Relaxed structures: Zr3MoSi2

In Zr3MoSi2, one Mo atom in 4 was replaced by Cr or Mn. All runs used one cell of 24 atoms, in which the atoms and the lattice relaxed.

Zr3MoSi2 (Pmc21), relaxed in PBEsol:
{"group": "Pmc2_1", "cell": {"a": 3.468, "b": 8.998, "c": 6.906}, "sites": [["Mo", "2b", 0.5, 0.0477, 0.529], ["Si", "2a", 0, 0.1065, 0.2511], ["Si", "2b", 0.5, 0.4126, 0.7752], ["Zr", "2a", 0, 0.1819, 0.8353], ["Zr", "2a", 0, 0.4008, 0.4721], ["Zr", "2b", 0.5, 0.3097, 0.1373]]}

Cr substituting for Mo in Zr3MoSi2 (Pmc21), 1 in 4, spin-polarized, relaxed in PBEsol:
24
Lattice="-6.9003 0 0 3.4502 0.0058 6.8997 0 9.0241 0.0076" pbc="T T T"
Cr -5.175 0.364 0.174
Mo -1.725 0.424 0.188
Zr -5.175 6.232 0.95
Zr -1.725 6.228 0.952
Si -3.459 8.071 1.726
Si 0.009 8.071 1.726
Si -5.175 3.739 1.927
Si -1.725 3.721 1.901
Zr -3.463 1.637 2.304
Zr 0.013 1.637 2.304
Zr -3.447 5.417 3.268
Zr -0.003 5.417 3.268
Mo -1.725 8.603 3.654
Mo 1.725 8.616 3.658
Zr -1.725 2.819 4.392
Zr 1.725 2.777 4.418
Si -3.414 0.963 5.205
Si -0.037 0.963 5.205
Si -1.725 5.312 5.359
Si 1.725 5.293 5.353
Zr -3.459 7.388 5.758
Zr 0.009 7.388 5.758
Zr -3.442 3.639 6.719
Zr -0.009 3.639 6.719

Mn substituting for Mo in Zr3MoSi2 (Pmc21), 1 in 4, spin-polarized, relaxed in PBEsol:
24
Lattice="-6.9108 0 0 3.4554 0.0199 6.9121 0 9.0171 0.0257" pbc="T T T"
Mn -5.183 0.388 0.125
Mo -1.728 0.431 0.186
Zr -5.183 6.236 0.967
Zr -1.728 6.224 0.963
Si -3.46 8.062 1.756
Si 0.005 8.062 1.756
Si -5.183 3.735 1.94
Si -1.728 3.718 1.914
Zr -3.46 1.64 2.327
Zr 0.005 1.64 2.327
Zr -3.45 5.405 3.285
Zr -0.005 5.405 3.285
Mo -1.728 8.599 3.674
Mo 1.728 8.605 3.694
Zr -1.728 2.836 4.418
Zr 1.728 2.783 4.438
Si -3.425 0.97 5.204
Si -0.031 0.97 5.204
Si -1.728 5.332 5.383
Si 1.728 5.297 5.367
Zr -3.479 7.391 5.773
Zr 0.023 7.391 5.773
Zr -3.444 3.663 6.748
Zr -0.012 3.663 6.748
